Computed properties of LaScCuNi3 (P3m1)

This crystal was modelled from LaScCu4 (P6/mmm) by replacing 75% of the Cu by Ni in an ordered pattern.

Structure relaxed by r2SCAN in the program VASP. Relaxed separately: PBEsol (VASP), the machine-learned potential PET-OMat-S and BEEF-vdW (VASP).

Computing times, on virtual CPUs of a shared Intel Xeon server
Method | k-points | One run
r2SCAN (VASP) | 10×10×6 | 2.5 min on 8 CPUs
PBEsol (VASP) | 10×10×6 | 2.4 min on 2 CPUs
BEEF-vdW (VASP) | 10×10×6 | 3.1 min on 2 CPUs
PET-OMat-S | n/a | under 1 s on 1 CPU
One run is the wall time to compute the 6-atom cell from scratch, at fixed geometry with those k-points, plus any analysis of its bands, orbitals and charges, which differs between methods.

The properties listed below are for a state with no moment on Ni. BEEF-vdW is a GGA with nonlocal correlation for dispersion forces, fitted with surface chemistry in mind. The density of states is a broadened average over interpolated bands, and can be 20% or more from the value at the Fermi level itself.

{"space_group": "P3m1 (No. 156)", "abc_angstrom": [4.065, 4.065, 7.168], "angles": [90, 90, 120], "sites": [["Sc", "1a", 0, 0, 0.4983], ["Ni", "1b", 0.3333, 0.6667, 0.2902], ["Ni", "1c", 0.6667, 0.3333, 0.697], ["Ni", "1c", 0.6667, 0.3333, 0.3021], ["Cu", "1b", 0.3333, 0.6667, 0.7061], ["La", "1a", 0, 0, 0.0062]]}

Property | Method and value
Formation energy (eV/atom) | r2SCAN gives −0.273, PBEsol gives −0.276, PET-OMat-S gives −0.310, BEEF-vdW gives −0.333
Volume per atom (Å³) | r2SCAN gives 17.09, PBEsol gives 16.58, PET-OMat-S gives 17.19, BEEF-vdW gives 17.64
Bulk modulus (GPa) | PET-OMat-S gives 90
Density of states within 0.4 eV of E_F (states/eV per atom) | r2SCAN gives 0.77, PBEsol gives 0.82, BEEF-vdW gives 0.83

It has no band gap in r2SCAN, and the states at the Fermi level are mainly Ni d.

At 0 K, PET-OMat-S finds it unstable, with imaginary vibration in a supercell of 48 atoms (down to 32i cm⁻¹). Its r2SCAN energy of mixing from LaScCu4 and LaScNi4 in the P6/mmm structure is +8 meV/atom.